Relaxed structures: HfNCl

One point defect at a time was put into strained HfNCl: Hf vacancy; Li interstitial. The perfect cell has 24 atoms. Its lattice was held, and the atoms relaxed.

A neutral Hf vacancy in HfNCl (R-3m), under +1.6% of biaxial strain in the (0001) plane (on the ordered crystal's own axes), 24-atom cell, spin-polarized, relaxed in PBE+D3(BJ):
{"group": "R3m", "cell": {"a": 7.262, "c": 27.341}, "sites": [["Cl", "3a", 0, 0, 0.3843], ["Cl", "3a", 0, 0, 0.6122], ["Cl", "9b", 0.0039, 0.502, 0.3903], ["Cl", "9b", 0.1669, 0.3337, 0.945], ["Hf", "3a", 0, 0, 0.8796], ["Hf", "9b", 0.1673, 0.3345, 0.2132], ["Hf", "9b", 0.17, 0.34, 0.45], ["N", "3a", 0, 0, 0.2001], ["N", "3a", 0, 0, 0.8028], ["N", "9b", 0.1669, 0.3337, 0.5314], ["N", "9b", 0.1803, 0.3606, 0.1372]]}

A neutral Li interstitial in HfNCl (R-3m), under +1.6% of biaxial strain in the (0001) plane (on the ordered crystal's own axes), 24-atom cell, relaxed in PBE+D3(BJ):
{"group": "R-3m", "cell": {"a": 7.262, "c": 27.341}, "sites": [["Cl", "6c", 0, 0, 0.3878], ["Cl", "18h", 0.0049, 0.5025, 0.6141], ["Hf", "6c", 0, 0, 0.1228], ["Hf", "18h", 0.0034, 0.5017, 0.1206], ["Li", "3a", 0, 0, 0], ["N", "6c", 0, 0, 0.2007], ["N", "18h", 0.002, 0.501, 0.8017]]}
